Relaxed structures: RuPtAl2

The amount of Ga in RuPtAl2 was varied, by putting it in place of one Al atom in cells of 32, 16 and 8 atoms. In each cell the atoms and the lattice relaxed.

RuPtAl2 (Fm-3m), relaxed in rev-vdW-DF2 (CP2K):
{"group": "Fm-3m", "cell": {"a": 6.038}, "sites": [["Al", "8c", 0.25, 0.25, 0.25], ["Pt", "4a", 0, 0, 0], ["Ru", "4b", 0, 0, 0.5]]}

Ga substituting for Al in RuPtAl2 (Fm-3m), 6.25% Ga, relaxed in r2SCAN (VASP):
{"group": "F-43m", "cell": {"a": 12.021}, "sites": [["Al", "4b", 0, 0, 0.5], ["Al", "4c", 0.25, 0.25, 0.25], ["Al", "4d", 0.25, 0.25, 0.75], ["Al", "24f", 0, 0, 0.2507], ["Al", "24g", 0.0002, 0.25, 0.75], ["Ga", "4a", 0, 0, 0], ["Pt", "16e", 0.1251, 0.1251, 0.6251], ["Pt", "16e", 0.1258, 0.1258, 0.1258], ["Ru", "16e", 0.1248, 0.1248, 0.3752], ["Ru", "16e", 0.1248, 0.1248, 0.8752]]}

Ga substituting for Al in RuPtAl2 (Fm-3m), 6.25% Ga, relaxed in PBEsol (VASP):
{"group": "F-43m", "cell": {"a": 11.999}, "sites": [["Al", "4b", 0, 0, 0.5], ["Al", "4c", 0.25, 0.25, 0.25], ["Al", "4d", 0.25, 0.25, 0.75], ["Al", "24f", 0, 0, 0.2506], ["Al", "24g", 0.0001, 0.25, 0.75], ["Ga", "4a", 0, 0, 0], ["Pt", "16e", 0.1252, 0.1252, 0.6252], ["Pt", "16e", 0.1258, 0.1258, 0.1258], ["Ru", "16e", 0.1248, 0.1248, 0.8752], ["Ru", "16e", 0.1248, 0.1248, 0.3752]]}

Ga substituting for Al in RuPtAl2 (Fm-3m), 12.5% Ga, relaxed in r2SCAN (VASP):
{"group": "P-43m", "cell": {"a": 6.015}, "sites": [["Al", "1b", 0.5, 0.5, 0.5], ["Al", "3c", 0, 0.5, 0.5], ["Al", "3d", 0, 0, 0.5], ["Ga", "1a", 0, 0, 0], ["Pt", "4e", 0.2519, 0.2519, 0.2519], ["Ru", "4e", 0.2491, 0.2491, 0.7509]]}

Ga substituting for Al in RuPtAl2 (Fm-3m), 12.5% Ga, relaxed in PBEsol (VASP):
{"group": "P-43m", "cell": {"a": 6.004}, "sites": [["Al", "1b", 0.5, 0.5, 0.5], ["Al", "3c", 0, 0.5, 0.5], ["Al", "3d", 0, 0, 0.5], ["Ga", "1a", 0, 0, 0], ["Pt", "4e", 0.2519, 0.2519, 0.2519], ["Ru", "4e", 0.249, 0.249, 0.751]]}

Ga substituting for Al in RuPtAl2 (Fm-3m), 25% Ga, relaxed in r2SCAN (VASP):
8
Lattice="0 -3.0111 -3.0111 0 -3.0111 3.0111 -6.0237 0 0" pbc="T T T"
Ga -4.518 -1.506 -1.506
Al -1.506 -1.506 -1.506
Ru -6.014 -3.011 0
Pt -2.987 -3.011 0
Ru -3.022 0 0
Pt -0.024 0 0
Al -4.518 -1.506 1.506
Al -1.506 -1.506 1.506

Ga substituting for Al in RuPtAl2 (Fm-3m), 25% Ga, relaxed in PBEsol (VASP):
8
Lattice="0 -3.0052 -3.0052 0 -3.0052 3.0052 -6.01 0 0" pbc="T T T"
Ga -4.508 -1.503 -1.503
Al -1.503 -1.503 -1.503
Ru -5.998 -3.005 0
Pt -2.981 -3.005 0
Ru -3.017 0 0
Pt -0.024 0 0
Al -4.508 -1.503 1.503
Al -1.503 -1.503 1.503

Ga substituting for Al in RuPtAl2 (Fm-3m), 25% Ga, relaxed in rev-vdW-DF2 (CP2K):
8
Lattice="0 -3.0295 -3.0295 0 -3.0295 3.0295 -6.058 0 0" pbc="T T T"
Ga -4.544 -1.515 -1.515
Al -1.515 -1.515 -1.515
Ru -6.045 -3.029 0
Pt -2.997 -3.029 0
Ru -3.042 0 0
Pt -0.032 0 0
Al -4.544 -1.515 1.515
Al -1.515 -1.515 1.515
